Relaxed structures: PdO

One point defect at a time was put into PdO: O vacancy; O interstitial; Pd interstitial. The perfect cell has 32 atoms. Its lattice was held, and the atoms relaxed.

PdO (P42/mmc), relaxed in PBE (VASP):
{"group": "P4_2/mmc", "cell": {"a": 3.088, "c": 5.407}, "sites": [["O", "2e", 0, 0, 0.25], ["Pd", "2d", 0, 0.5, 0.5]]}

A neutral O vacancy in PdO (P42/mmc), 32-atom cell, relaxed in PBE (VASP):
{"group": "I-42m", "cell": {"a": 8.734, "c": 10.815}, "sites": [["O", "2b", 0, 0, 0.5], ["O", "4c", 0, 0.5, 0], ["O", "4d", 0, 0.5, 0.25], ["O", "4e", 0, 0, 0.2388], ["O", "8i", 0.2495, 0.2495, 0.0019], ["O", "8i", 0.2499, 0.2499, 0.7505], ["Pd", "8i", 0.117, 0.117, 0.8887], ["Pd", "8i", 0.1251, 0.1251, 0.3724], ["Pd", "16j", 0.1238, 0.3733, 0.126]]}

A neutral O interstitial in PdO (P42/mmc), 32-atom cell, spin-polarized, relaxed in PBE (VASP):
{"group": "Fmm2", "cell": {"a": 12.352, "b": 12.352, "c": 10.815}, "sites": [["O", "4a", 0, 0, 0.5638], ["O", "16e", 0.1236, 0.1252, 0.8748], ["O", "16e", 0.1241, 0.1242, 0.1271], ["O", "16e", 0.1266, 0.1267, 0.3784], ["O", "16e", 0.1348, 0.1313, 0.6281], ["Pd", "8c", 0, 0.1249, 0.254], ["Pd", "8c", 0, 0.1263, 0.7467], ["Pd", "8d", 0.1257, 0, 0.0002], ["Pd", "8d", 0.1462, 0, 0.5025], ["Pd", "16e", 0.127, 0.2482, 0.0018], ["Pd", "16e", 0.2478, 0.1291, 0.2534]]}

A neutral Pd interstitial in PdO (P42/mmc), 32-atom cell, relaxed in PBE (VASP):
{"group": "Fmmm", "cell": {"a": 10.815, "b": 12.352, "c": 12.352}, "sites": [["O", "16n", 0.1247, 0, 0.3777], ["O", "16n", 0.1363, 0, 0.1544], ["O", "32p", 0.1242, 0.2478, 0.1257], ["Pd", "4b", 0, 0, 0.5], ["Pd", "8c", 0, 0.25, 0.25], ["Pd", "8g", 0.1125, 0, 0], ["Pd", "8h", 0, 0.2424, 0], ["Pd", "8i", 0, 0, 0.2601], ["Pd", "32p", 0.2454, 0.1274, 0.366]]}
